Trigonal BaAl2ZrO6 from first principles

This crystal was derived from PbAl2ZrO6 (P-3m1; itself made from LuAlO3 by substitution) by replacing Pb by Ba.

We optimised the atoms and lattice with plane-wave r2SCAN in our DFT code, keeping the symmetry. We then ran the hybrid HSE06 (VASP) on the result. For comparison we relaxed it with PBEsol (Quantum ESPRESSO).

Computing times, on virtual CPUs of a shared AMD EPYC server
Method | k-points | One run
r2SCAN (our DFT code) | 9×9×2 | 26 s on 1 CPU
r2SCAN (VASP) | 9×9×2 | not given
PBEsol (Quantum ESPRESSO) | 9×9×2 | not given
r2SCAN+rVV10 (our DFT code) | 9×9×2 | 13 s on 1 CPU
TM (VASP) | 9×9×2 | not given
B1WC (VASP) | 5×5×1 | not given
HSE06 (VASP) | 7×7×2 | not given
One run is the wall time to compute the 10-atom cell from scratch, at fixed geometry with those k-points, plus any analysis of its bands, orbitals and charges, which differs between methods. Semilocal runs correct the energies, forces and stresses of HSE06 (VASP) for a coarse k-mesh, and a single run's time leaves them out.

A machine-learned potential finds that this structure, once disturbed, distorts and gains at least 159 meV per atom. The HSE06 k-mesh is coarse, which can put its gap about 0.1 eV off.

The crystal is trigonal (P-3m1). Its primitive cell in JSON:
{"lattice_angstrom": [[3.538, 0.0, 0.0], [-1.769, 3.064, 0.0], [0.0, 0.0, 11.799]], "species": ["O", "O", "O", "O", "O", "O", "Al", "Al", "Zr", "Ba"], "fractional": [[0.6667, 0.3333, 0.6354], [0.6667, 0.3333, 0.9359], [0.0, 0.0, 0.8087], [0.0, 0.0, 0.1913], [0.3333, 0.6667, 0.3646], [0.3333, 0.6667, 0.0641], [0.6667, 0.3333, 0.7783], [0.3333, 0.6667, 0.2217], [0.0, 0.0, 0.0], [0.0, 0.0, 0.5]]}

Property | Method and value
Band gap (eV) | r2SCAN gives 2.61, HSE06 gives 3.72, PBEsol gives 2.17
Formation energy (eV/atom) | r2SCAN gives −3.084, PBEsol gives −2.904
Volume per atom (Å³) | r2SCAN gives 12.79, PBEsol gives 12.75
Harmonic-mean electron mass (m_e) | r2SCAN gives 1.741, PBEsol gives 1.581

In r2SCAN the gap is indirect; the valence edge is mainly O p; the conduction edge is mainly Zr d.

At 0 K, the machine-learned potential MACE-MPA-0 finds it unstable against strain.